Tetragonal HfVCd from first principles

This crystal was derived from ScVCd (I4mm; itself made from Ti2Cd by substitution) by replacing Sc by Hf.

Method
We optimised the atoms and lattice with plane-wave PBEsol, keeping the symmetry. We then ran r2SCAN on the result.

Computing times, on virtual CPUs of a shared Intel Xeon (Granite Rapids) server
Method | k-points | One run
PBEsol | 13×13×13 | 2.4 min on 1 CPU
r2SCAN | 13×13×13 | 92 s on 1 CPU
One run is the wall time to compute the 3-atom cell from scratch, at fixed geometry with those k-points, plus any analysis of its bands, orbitals and charges, which differs between methods.

A machine-learned potential finds that this structure, once disturbed, distorts and gains at least 20 meV per atom. The density of states is a broadened average over interpolated bands, and can be 20% or more from the value at the Fermi level itself. The Fermi velocity is from interpolated bands, which at times puts it 10 to 20% too low.

Structure
data_HfVCd
_symmetry_space_group_name_H-M 'I4mm'
_symmetry_Int_Tables_number 107
_cell_length_a 2.857
_cell_length_b 2.857
_cell_length_c 13.199
_cell_angle_alpha 90
_cell_angle_beta 90
_cell_angle_gamma 90
loop_
_atom_site_label
_atom_site_fract_x
_atom_site_fract_y
_atom_site_fract_z
Hf1 0 0 0.6768
V1 0 0 0.3309
Cd1 0 0 0.9923

Properties
Property | Method and value
Formation energy (eV/atom) | PBEsol gives 0.169
Volume per atom (Å³) | PBEsol gives 17.96
Density of states at E_F (states/eV per atom) | PBEsol gives 0.99, r2SCAN gives 0.88
Mean Fermi velocity (10⁵ m/s) | PBEsol gives 2.6, r2SCAN gives 2.8

It has no band gap in PBEsol, and the states at the Fermi level are mainly V d and Hf d. The machine-learned potential SevenNet-l3i5 has no result, as it relaxes the parent to another structure.

Stability
In PBEsol it is unstable against its elements.